Relaxed structures: TiSi6C7

The amount of Ge in TiSi6C7 was varied, by putting it in place of one C atom (site 4 of 4) in cells of 70, 28 and 14 atoms. In each cell the atoms and the lattice relaxed.

TiSi6C7 (Imm2), relaxed in PBEsol:
{"group": "Imm2", "cell": {"a": 3.102, "b": 21.949, "c": 4.395}, "sites": [["C", "2b", 0, 0.5, 0.0309], ["C", "4d", 0, 0.0774, 0.9928], ["C", "4d", 0, 0.2155, 0.9983], ["C", "4d", 0, 0.3556, 0.9965], ["Si", "4d", 0, 0.1454, 0.2495], ["Si", "4d", 0, 0.2854, 0.2493], ["Si", "4d", 0, 0.4257, 0.2506], ["Ti", "2a", 0, 0, 0.245]]}

TiSi6C7 (Imm2), relaxed in r2SCAN+rVV10:
{"group": "Imm2", "cell": {"a": 3.102, "b": 21.941, "c": 4.395}, "sites": [["C", "2b", 0, 0.5, 0.9671], ["C", "4d", 0, 0.0776, 0.0076], ["C", "4d", 0, 0.2156, 0.0021], ["C", "4d", 0, 0.3556, 0.0038], ["Si", "4d", 0, 0.1455, 0.751], ["Si", "4d", 0, 0.2854, 0.7511], ["Si", "4d", 0, 0.4256, 0.7489], ["Ti", "2a", 0, 0, 0.754]]}

TiSi6C7 (Imm2), relaxed in HISS:
{"group": "Imm2", "cell": {"a": 3.086, "b": 21.812, "c": 4.375}, "sites": [["C", "2b", 0, 0.5, 0.9681], ["C", "4d", 0, 0.0774, 0.0074], ["C", "4d", 0, 0.2155, 0.0022], ["C", "4d", 0, 0.3556, 0.0038], ["Si", "4d", 0, 0.1455, 0.7511], ["Si", "4d", 0, 0.2853, 0.7511], ["Si", "4d", 0, 0.4254, 0.7489], ["Ti", "2a", 0, 0, 0.7529]]}

Ge substituting for C (site 4 of 4) in TiSi6C7 (Imm2), 2.86% Ge, relaxed in PBEsol:
70
Lattice="-6.2279 0 4.3863 3.1137 0 8.7721 -4.6708 11.1329 -2.1929" pbc="T T T"
C -3.117 4.812 0.005
C -3.11 7.891 -0.012
Ti 0.001 0 1.087
Si -3.134 3.27 1.115
Si -3.11 6.349 1.107
Si -6.242 9.421 1.098
Si -3.122 9.433 1.116
C -4.673 9.315 2.141
C -4.678 3.221 2.206
C -1.563 3.238 2.175
C -4.667 6.309 2.196
C -1.555 6.318 2.202
C -7.778 9.415 2.192
C -1.511 0 2.4
Si -4.666 1.649 3.296
Si -1.571 1.711 3.291
Si -7.787 4.833 3.297
Si -4.675 4.773 3.301
Si -1.552 4.784 3.298
Si -7.787 7.894 3.292
Si -4.664 7.854 3.289
C -0.003 1.818 4.334
C -3.108 1.717 4.385
C -6.207 1.755 4.399
C -6.232 4.815 4.39
C -3.112 4.773 4.385
C -3.113 7.822 4.384
C -6.22 7.889 4.364
Ti -0.411 0 5.13
Ti -3.205 0 5.504
Si -3.117 3.239 5.485
Si -6.214 3.27 5.495
Si 0.006 3.279 5.482
Si -6.23 6.347 5.494
Si -3.116 6.3 5.49
Si -6.212 9.423 5.463
Si -3.113 9.269 5.582
Ge 1.562 0 6.451
C -7.786 9.314 6.51
C -4.668 3.242 6.568
C -1.549 3.244 6.557
C -4.674 6.321 6.584
C -1.561 6.318 6.583
C -4.694 9.371 6.594
C -1.537 9.377 6.592
C -4.721 0 6.781
C -1.621 0 6.762
Si -4.679 1.7 7.695
Si -1.541 1.71 7.656
Si -4.667 4.784 7.687
Si -1.56 4.785 7.687
Si -7.784 7.87 7.682
Si -4.691 7.863 7.694
Si -1.543 7.863 7.688
Si 1.558 1.864 7.775
C -3.116 1.819 8.703
C -0.024 1.762 8.787
C -6.224 4.824 8.775
C -3.112 4.815 8.781
C -6.235 7.912 8.785
C -3.12 7.895 8.754
Ti -2.711 0 9.482
Ti 0.106 0 9.853
Si -3.114 3.262 9.875
Si -3.11 6.349 9.878
Si -6.232 6.36 9.88
Si -6.223 9.484 9.875
C -4.67 3.311 10.963
C -4.669 6.36 10.964
C -1.494 0 11.094

Ge substituting for C (site 4 of 4) in TiSi6C7 (Imm2), 7.14% Ge, relaxed in HSE06:
28
Lattice="-3.1268 0 -4.3852 -3.1271 0 4.3855 -1.5634 11.3829 -2.1926" pbc="T T T"
C -3.123 4.909 -4.373
C -3.127 7.94 -4.379
Ti -3.313 0 -3.586
Si -3.113 3.374 -3.268
Si -3.125 6.424 -3.263
Si -6.256 9.617 -3.302
Si -3.127 9.341 -3.163
C -4.692 3.331 -2.21
C -1.563 3.443 -2.187
C -4.695 6.436 -2.185
C -1.56 6.474 -2.181
C -4.721 9.471 -2.208
C -4.692 0 -2.079
Ge -1.551 0 -2.022
Si -4.692 1.765 -1.109
Si -4.693 4.891 -1.086
Si -1.561 4.959 -1.071
Si -4.705 7.988 -1.08
Si -1.549 8.009 -1.076
Si -1.563 2.042 -0.97
C -6.225 1.897 -0.012
C -3.158 1.912 -0.015
C -3.131 4.947 0.008
C -3.128 8.052 -0.017
Ti -2.936 0 0.78
Si -3.142 3.395 1.113
Si -3.13 6.492 1.106
C -4.662 9.486 2.18

Ge substituting for C (site 4 of 4) in TiSi6C7 (Imm2), 7.14% Ge, relaxed in PBEsol:
28
Lattice="-3.1153 0 -4.3838 -3.095 0 4.3694 -1.5576 11.4451 -2.1919" pbc="T T T"
C -3.106 1.91 -4.357
C -3.138 4.938 -4.361
C -3.135 7.977 -4.375
Ti -3.242 0 -3.489
Si -3.127 3.401 -3.254
Si -3.133 6.457 -3.257
Si -6.246 9.671 -3.296
Si -3.111 9.383 -3.164
C -4.701 3.348 -2.206
C -1.578 3.469 -2.183
C -4.695 6.463 -2.188
C -1.58 6.507 -2.169
C -4.721 9.487 -2.237
C -1.548 9.535 -2.165
C -4.614 0 -1.997
Si -4.688 1.774 -1.104
Si -4.69 4.914 -1.093
Si -1.575 4.989 -1.065
Si -4.694 8.021 -1.096
Si -1.57 8.044 -1.062
Si -1.553 2.062 -0.972
C -3.163 1.958 -0.045
C -3.137 4.982 0.004
C -3.144 8.097 -0.014
Ti -2.782 0 0.435
Si -3.136 3.424 1.096
Si -3.133 6.531 1.099
Ge -4.322 0 2.341

Ge substituting for C (site 4 of 4) in TiSi6C7 (Imm2), 7.14% Ge, relaxed in r2SCAN:
28
Lattice="-3.1279 0 -4.3954 -3.1238 0 4.3925 -1.564 11.4103 -2.1977" pbc="T T T"
C -3.133 4.923 -4.382
C -3.134 7.96 -4.39
Ti -3.29 0 -3.554
Si -3.122 3.384 -3.275
Si -3.133 6.44 -3.272
Si -6.262 9.642 -3.308
Si -3.13 9.366 -3.172
C -4.702 3.339 -2.216
C -1.57 3.45 -2.192
C -4.702 6.45 -2.192
C -1.569 6.487 -2.185
C -4.728 9.48 -2.226
C -4.658 0 -2.061
Ge -1.46 0 -2.011
Si -4.698 1.768 -1.11
Si -4.701 4.903 -1.091
Si -1.569 4.97 -1.074
Si -4.71 8.006 -1.086
Si -1.558 8.026 -1.077
Si -1.566 2.044 -0.974
C -6.229 1.904 -0.009
C -3.164 1.93 -0.028
C -3.138 4.96 0.006
C -3.138 8.071 -0.018
Ti -2.91 0 0.704
Si -3.147 3.405 1.111
Si -3.137 6.507 1.106
C -4.665 9.506 2.189

Ge substituting for C (site 4 of 4) in TiSi6C7 (Imm2), 7.14% Ge, relaxed in r2SCAN+rVV10:
28
Lattice="-3.1255 0 -4.3868 -3.1262 0 4.3874 -1.5628 11.3976 -2.1934" pbc="T T T"
C -3.123 4.917 -4.375
C -3.126 7.952 -4.382
Ti -3.307 0 -3.591
Si -3.113 3.379 -3.269
Si -3.124 6.433 -3.265
Si -6.254 9.634 -3.302
Si -3.126 9.358 -3.165
C -4.691 3.335 -2.21
C -1.563 3.446 -2.188
C -4.693 6.443 -2.185
C -1.56 6.48 -2.181
C -4.72 9.478 -2.211
C -4.687 0 -2.067
Ge -1.543 0 -2.011
Si -4.691 1.764 -1.108
Si -4.692 4.897 -1.087
Si -1.561 4.964 -1.072
Si -4.703 7.998 -1.08
Si -1.55 8.018 -1.076
Si -1.563 2.04 -0.972
C -6.223 1.905 -0.014
C -3.157 1.92 -0.018
C -3.131 4.954 0.008
C -3.128 8.062 -0.017
Ti -2.937 0 0.77
Si -3.141 3.4 1.113
Si -3.13 6.5 1.107
C -4.66 9.492 2.18

Ge substituting for C (site 4 of 4) in TiSi6C7 (Imm2), 7.14% Ge, relaxed in HISS:
28
Lattice="-3.1122 0 -4.3705 -3.1122 0 4.3705 -1.5561 11.3317 -2.1853" pbc="T T T"
C -3.109 4.889 -4.359
C -3.112 7.906 -4.364
Ti -3.303 0 -3.58
Si -3.097 3.36 -3.258
Si -3.11 6.396 -3.253
Si -6.226 9.569 -3.289
Si -3.112 9.303 -3.156
C -4.669 3.318 -2.202
C -1.556 3.426 -2.178
C -4.672 6.407 -2.177
C -1.553 6.443 -2.174
C -4.697 9.427 -2.201
C -4.671 0 -2.067
Ge -1.554 0 -2.017
Si -4.67 1.763 -1.104
Si -4.671 4.87 -1.082
Si -1.554 4.936 -1.068
Si -4.683 7.952 -1.076
Si -1.541 7.971 -1.073
Si -1.556 2.029 -0.97
C -6.196 1.893 -0.015
C -3.141 1.905 -0.016
C -3.116 4.925 0.008
C -3.113 8.014 -0.017
Ti -2.919 0 0.785
Si -3.127 3.38 1.109
Si -3.115 6.461 1.103
C -4.64 9.438 2.17

Ge substituting for C (site 4 of 4) in TiSi6C7 (Imm2), 14.3% Ge, relaxed in HSE06:
14
Lattice="-3.0765 0 0 0 0 -4.421 1.5383 -11.7528 -2.2105" pbc="T T T"
Si -1.538 -8.187 -5.419
C 0 -8.173 -4.335
C 0 -5.113 -4.315
C 0 -2.101 -4.322
Si 0 -6.638 -3.206
Si 0 -3.566 -3.208
Si 0 -9.614 -3.138
Ge -1.538 0 -2.343
C -1.538 -9.652 -2.112
C -1.538 -6.64 -2.104
C -1.538 -3.58 -2.124
Si -1.538 -5.115 -0.996
Si -1.538 -2.138 -0.927
Ti 0 0 -0.135

Ge substituting for C (site 4 of 4) in TiSi6C7 (Imm2), 14.3% Ge, relaxed in PBEsol:
14
Lattice="-3.0892 0 0 0 0 -4.4038 1.5446 -11.7518 -2.2019" pbc="T T T"
Si -1.545 -8.191 -5.39
C 0 -8.179 -4.31
C 0 -5.111 -4.29
C 0 -2.087 -4.292
Si 0 -6.641 -3.184
Si 0 -3.561 -3.188
Si 0 -9.634 -3.121
Ge -1.545 0 -2.387
C -1.545 -9.665 -2.09
C -1.545 -6.641 -2.088
C -1.545 -3.573 -2.108
Si -1.545 -5.111 -0.982
Si -1.545 -2.118 -0.919
Ti 0 0 -0.184

Ge substituting for C (site 4 of 4) in TiSi6C7 (Imm2), 14.3% Ge, relaxed in r2SCAN:
14
Lattice="-3.0897 0 0 0 0 -4.4186 1.5449 -11.7918 -2.2093" pbc="T T T"
Si -1.545 -8.212 -5.418
C 0 -8.2 -4.335
C 0 -5.132 -4.315
C 0 -2.116 -4.326
Si 0 -6.66 -3.206
Si 0 -3.58 -3.209
Si 0 -9.649 -3.137
Ge -1.545 0 -2.325
C -1.545 -9.675 -2.116
C -1.545 -6.66 -2.106
C -1.545 -3.592 -2.126
Si -1.545 -5.132 -0.997
Si -1.545 -2.143 -0.928
Ti 0 0 -0.119

Ge substituting for C (site 4 of 4) in TiSi6C7 (Imm2), 14.3% Ge, relaxed in r2SCAN+rVV10:
14
Lattice="-3.0868 0 0 0 0 -4.4106 1.5434 -11.7771 -2.2053" pbc="T T T"
Si -1.543 -8.202 -5.407
C 0 -8.19 -4.326
C 0 -5.125 -4.306
C 0 -2.111 -4.315
Si 0 -6.652 -3.199
Si 0 -3.575 -3.202
Si 0 -9.64 -3.132
Ge -1.543 0 -2.328
C -1.543 -9.667 -2.11
C -1.543 -6.652 -2.101
C -1.543 -3.587 -2.121
Si -1.543 -5.125 -0.994
Si -1.543 -2.137 -0.927
Ti 0 0 -0.124

Ge substituting for C (site 4 of 4) in TiSi6C7 (Imm2), 14.3% Ge, relaxed in HISS:
14
Lattice="-3.0656 0 0 0 0 -4.3937 1.5328 -11.7103 -2.1969" pbc="T T T"
Si -1.533 -8.156 -5.389
C 0 -8.142 -4.312
C 0 -5.094 -4.293
C 0 -2.097 -4.304
Si 0 -6.613 -3.191
Si 0 -3.554 -3.192
Si 0 -9.575 -3.122
Ge -1.533 0 -2.296
C -1.533 -9.613 -2.108
C -1.533 -6.616 -2.096
C -1.533 -3.568 -2.115
Si -1.533 -5.097 -0.994
Si -1.533 -2.136 -0.925
Ti 0 0 -0.107
